Tetragonal ScTiRuIn from first principles

ScTiRuIn was built from ScZrRuIn (P4mm) by replacing Zr by Ti.

VASP relaxed the cell in r2SCAN, with PBE PAW potentials (Sc_sv, Ti_sv, Ru_pv, In_d), a 450 eV cutoff, Gaussian smearing of 0.1 eV. That geometry also served for RPA@r2SCAN (VASP). A copy was also relaxed with PBEsol (GPAW) and the machine-learned potential PET-MAD-S 1.6.

Computing times, on virtual CPUs of a shared Intel Xeon server
Method | k-points | One run
r2SCAN (VASP) | 12×12×5 | not given
r2SCAN (GPAW) | 12×12×5 | 3.9 min on 4 CPUs
PBEsol (GPAW) | 12×12×5 | 3 min on 2 CPUs
SCAN (VASP) | 12×12×5 | not given
HSE06 (VASP) | 5×5×2 | not given
RPA@r2SCAN (VASP) | n/a | not given
PET-MAD-S 1.6 | n/a | under 1 s on 1 CPU
One run is the wall time to compute the 4-atom cell from scratch, at fixed geometry with those k-points, plus any analysis of its bands, orbitals and charges, which differs between methods. Semilocal runs correct the energies, forces and stresses of HSE06 (VASP) for a coarse k-mesh, and a single run's time leaves them out. The RPA's time for a cell covers about twenty starts of its program, on the primitive cell and several k-meshes, which count as one run.

The RPA's numerical error is about 5 meV per atom in a crystal with a clear gap and 15 in one without, or at times three times that, so it doesn't resolve smaller differences.

Tetragonal, P4mm (No. 99), with a = 3.158 Å, c = 7.246 Å
Sc 1a (0, 0, 0.999)
Ti 1a (0, 0, 0.426)
Ru 1b (1/2, 1/2, 0.236)
In 1b (1/2, 1/2, 0.694)

Property | Method and value
Formation energy (eV/atom) | r2SCAN gives −0.577, PBEsol gives −0.523, RPA@r2SCAN gives −0.501, PET-MAD-S 1.6 gives −0.560
Volume per atom (Å³) | r2SCAN gives 18.07, PBEsol gives 17.50, PET-MAD-S 1.6 gives 18.41
Bulk modulus (GPa) | PET-MAD-S 1.6 gives 89
Highest TO phonon at Γ (cm⁻¹) | PBEsol gives 299, PET-MAD-S 1.6 gives 291

It has no band gap in r2SCAN. The hybrid r2SCANh in the program VASP has no result, as it ends with partly filled bands, in which exact exchange at long range can trap a run.

At 0 K, PBEsol finds no imaginary vibration at the zone centre.